Zn6S2Te3Se (P1)

Zn6S2Te3Se was built from Zn3SSe2 (Cc) by replacing 75% of the Se by Te in an ordered pattern.

We optimised the atoms and lattice with plane-wave r2SCAN in our DFT code. We then ran G0W0@r2SCAN (VASP) on the result. For comparison we relaxed it with PBEsol (our DFT code).

Computing times, on virtual CPUs of a shared AMD EPYC server
Method | k-points | One run
r2SCAN (our DFT code) | 5×5×4 | 3 min on 2 CPUs
PBEsol (our DFT code) | 5×5×4 | 2.7 min on 1 CPU
OFR2 (VASP) | 5×5×4 | not given
N12-SX (VASP) | 3×3×2 | not given
HSE06 (our DFT code) | 3×3×2 | 2.5 min on 2 CPUs
G0W0@r2SCAN (VASP) | 2×2×2 | not given
evGW0@r2SCAN (VASP) | 2×2×2 | not given
One run is the wall time to compute the 12-atom cell from scratch, at fixed geometry with those k-points, plus any analysis of its bands, orbitals and charges, which differs between methods.

The G0W0@r2SCAN gap is rough, as its basis and k-mesh aren't fully converged. Spin-orbit coupling is left out of the properties listed below, though the crystal holds Te. The formation energy's elemental references include the S8 molecule.

data_Zn6S2Te3Se
_symmetry_space_group_name_H-M 'P1'
_symmetry_Int_Tables_number 1
_cell_length_a 7.087
_cell_length_b 7.098
_cell_length_c 7.098
_cell_angle_alpha 119.98
_cell_angle_beta 99.56
_cell_angle_gamma 99.58
loop_
_atom_site_label
_atom_site_fract_x
_atom_site_fract_y
_atom_site_fract_z
S1 0.1334 0.9594 0.8043
S2 0.6347 0.8026 0.9645
Zn1 0.9932 0.9074 0.0634
Zn2 0.488 0.0582 0.9206
Zn3 0.5013 0.7594 0.2267
Zn4 0.0246 0.2473 0.7812
Zn5 0.025 0.6225 0.4365
Zn6 0.5224 0.4529 0.6192
Te1 0.1327 0.2979 0.4666
Te2 0.6331 0.4686 0.2935
Te3 0.6332 0.1272 0.637
Se1 0.1329 0.6371 0.1267

At 0 K, r2SCAN finds no imaginary vibration at the zone centre. Its r2SCAN energy of mixing from Zn3SSe2 and Zn3STe2 in the Cc structure is +8 meV/atom.

Method | Band gap (eV) | Formation energy (eV/atom) | Volume per atom (Å³) | Mean static permittivity
r2SCAN | 1.72 | −0.721 | 24.31 | 10.1
G0W0@r2SCAN | 2.42 | n/a | n/a | n/a
PBEsol | 1.18 | −0.558 | 23.79 | n/a

In r2SCAN the gap is direct. The self-consistent evGW0@r2SCAN in the program VASP gives a band gap of 2.59 eV.